Ba4ZrSnTi2O12 (Pmm2)

Ba4ZrSnTi2O12 was built from Ba2HfTiO6 (Amm2; itself made from BaTiO3 by substitution) by replacing Hf by Sn, then replacing 50% of the Sn by Zr in an ordered pattern.

Method
Structure relaxed by PBEsol in the program GPAW. Also run on that structure: the hybrid PBE0 (VASP). Relaxed separately: the machine-learned potential SevenNet-0.

Computing times, on virtual CPUs of a shared server
Method | k-points | One run
PBEsol (GPAW) | 4×4×3 | 4.3 min on 8 CPUs
r2SCAN (VASP) | 4×4×3 | not given
PBE0 (VASP) | 2×2×2 | not given
SevenNet-0 | n/a | under 1 s on 1 CPU
One run is the wall time to compute the 20-atom cell from scratch, at fixed geometry with those k-points, plus any analysis of its bands, orbitals and charges, which differs between methods.

Structure
The crystal is orthorhombic (Pmm2). Its primitive cell in extended XYZ format, in Å:
20
Lattice="5.789 0 0 0 -5.8127 0 0 0 -8.0963" pbc="T T T"
O 1.45 -1.475 0
O 4.333 -4.393 0
O 4.339 -1.475 0
O 1.456 -4.393 0
O 0 -2.982 -2.104
O 2.895 -0.071 -2.106
O 1.402 -1.543 -4.048
O 4.298 -4.448 -4.048
O 4.387 -1.543 -4.048
O 1.491 -4.448 -4.048
O 0 -2.982 -5.992
O 2.895 -0.071 -5.99
Ti 0 -2.768 -4.048
Ti 2.895 -5.676 -4.048
Ba 0 -5.793 -2.085
Ba 2.895 -2.893 -2.086
Ba 0 -5.793 -6.011
Ba 2.895 -2.893 -6.01
Zr 0 -2.928 0
Sn 2.895 -0.025 0

Properties
Property | PBEsol | PBE0 | SevenNet-0
Band gap (eV) | 2.71 | 4.96 | n/a
Formation energy (eV/atom) | −3.023 | n/a | −2.956
Volume per atom (Å³) | 13.62 | n/a | 14.38
Bulk modulus (GPa) | n/a | n/a | 120

In PBEsol the gap is nearly direct in this ordered cell; the valence edge is mainly O p; the conduction edge is mainly Ti d.

Stability
At 0 K, SevenNet-0 finds no imaginary vibration in a supercell of 80 atoms. Its PBEsol energy of mixing from Ba2SnTiO6 and Ba2ZrTiO6 in the Amm2 structure is −11 meV/atom.